Tetragonal LaW2SiGeC from first principles

This crystal was derived from LaCr2Si2C (P4/mmm) by replacing 50% of the Si by Ge in an ordered pattern, then replacing Cr by W.

Method
The geometry is from r2SCAN (our DFT code, 500 eV cutoff) under symmetry constraints. Values from the hybrid HSE06 (our DFT code), PBEsol (our DFT code) and the machine-learned potential PET-OMat-S follow a separate relaxation.

Computing times, on virtual CPUs of a shared AMD EPYC server
Method | k-points | One run
r2SCAN (our DFT code) | 9×9×7 | 54 s on 1 CPU
PBEsol (our DFT code) | 9×9×7 | 46 s on 1 CPU
r2SCAN (our DFT code, second run) | 9×9×7 | 31 s on 1 CPU
r2SCAN+SOC (VASP) | 9×9×7 | not given
HSE06 (our DFT code) | 7×7×6 | 98 s on 2 CPUs
HISS (our DFT code) | 7×7×6 | 1.7 min on 2 CPUs
PET-OMat-S | n/a | under 1 s on 1 CPU
One run is the wall time to compute the 6-atom cell from scratch, at fixed geometry with those k-points, plus any analysis of its bands, orbitals and charges, which differs between methods.

The formation energy's elemental references include diamond-cubic C. HSE06 tends to make a metal's bands too wide and its moments too large, so a GGA is often nearer to measurement. The density of states is a broadened average over interpolated bands, and can be 20% or more from the value at the Fermi level itself.

Properties
Formation energy (eV/atom): r2SCAN gives −0.406, HSE06 gives −0.395, PBEsol gives −0.420, PET-OMat-S gives −0.350
Volume per atom (Å³): r2SCAN gives 16.67, HSE06 gives 16.49, PBEsol gives 16.32, PET-OMat-S gives 16.94
Bulk modulus (GPa): r2SCAN gives 180, HSE06 gives 188, PBEsol gives 185, PET-OMat-S gives 156
Density of states at E_F (states/eV per atom): r2SCAN gives 0.36, HSE06 gives 0.27, PBEsol gives 0.42
Shear modulus (GPa): r2SCAN gives 116, HSE06 gives 123, PBEsol gives 115, PET-OMat-S gives 87
Debye temperature from elasticity (K): r2SCAN gives 434, HSE06 gives 446, PBEsol gives 431, PET-OMat-S gives 379
Highest phonon at Γ (cm⁻¹): HSE06 gives 584, PBEsol gives 604, PET-OMat-S gives 562

It has no band gap in r2SCAN. It has none in HSE06 or HISS either.

Stability
At 0 K, PBEsol finds no imaginary vibration at the zone centre.

Structure
The crystal is tetragonal (P4mm). Its primitive cell in extended XYZ format, in Å:
6
Lattice="4.2351 0 0 0 4.2351 0 0 0 5.5765" pbc="T T T"
C 0 0 2.733
Ge 2.118 2.118 1.206
Si 2.118 2.118 4.297
W 0 2.118 2.846
W 2.118 0 2.846
La 0 0 0.013